Crystal record: Ba3CoN2O (P4/mmm)

This crystal was modelled from Ba3ZnN2O (P4/mmm) by replacing Zn by Co.

The geometry is from r2SCAN (our DFT code, 500 eV cutoff) under symmetry constraints. Single-point runs followed with PBEsol+SOC (VASP). Values from PBEsol (our DFT code) and the machine-learned potential SevenNet-0 follow a separate relaxation.

Computing times, on virtual CPUs of a shared AMD EPYC server
Method | k-points | One run
r2SCAN (our DFT code) | 9×9×4 | 82 s on 1 CPU
PBEsol (our DFT code) | 9×9×4 | 58 s on 1 CPU
PBEsol+SOC (VASP) | 9×9×4 | not given
HLE17 (VASP) | 9×9×4 | not given
LAK (VASP) | 9×9×4 | not given
HSE06 (our DFT code) | 9×9×4 | 2.1 min on 8 CPUs
SevenNet-0 | n/a | under 1 s on 1 CPU
One run is the wall time to compute the 7-atom cell from scratch, at fixed geometry with those k-points, plus any analysis of its bands, orbitals and charges, which differs between methods.

r2SCAN tends to overstate a metal's moments. The density of states is a broadened average over interpolated bands, and can be 20% or more from the value at the Fermi level itself. Bulk Ba3CoN2O was computed with parallel spins. At its relaxed geometry under PBEsol, the lower of two antiparallel starts ends within 15 meV per magnetic atom, so the true order is left open. That test may not hold for r2SCAN, which finds much larger moments.

The crystal is tetragonal (P4/mmm). Its primitive cell in POSCAR format:
Ba3CoN2O
1.0
4.0615 0 0
0 4.0615 0
0 0 9.2413
N O Co Ba
2 1 1 3
Direct
0 0 0.3085
0 0 0.6915
0.5 0.5 0
0 0 0.5
0 0 0
0.5 0.5 0.2891
0.5 0.5 0.7109

At 0 K, r2SCAN finds no imaginary vibration at the zone centre, though SevenNet-0 finds it unstable, with imaginary vibration at the zone centre (down to 93i cm⁻¹).

Formation energy (eV/atom): r2SCAN gives −1.195, PBEsol gives −1.079
Spin moment per atom (μB): r2SCAN gives 0.42, PBEsol gives 0.14, PBEsol+SOC gives 0.22
Volume per atom (Å³): r2SCAN gives 21.78, PBEsol gives 20.52, SevenNet-0 gives 22.03
Bulk modulus (GPa): PBEsol gives 70, SevenNet-0 gives 48
Density of states at E_F (states/eV per atom): r2SCAN gives 0.14, PBEsol gives 0.42, PBEsol+SOC gives 0.57
Shear modulus (GPa): PBEsol gives 29, SevenNet-0 gives 19

It has no band gap in r2SCAN, and the states at the Fermi level are mainly N p and Co d.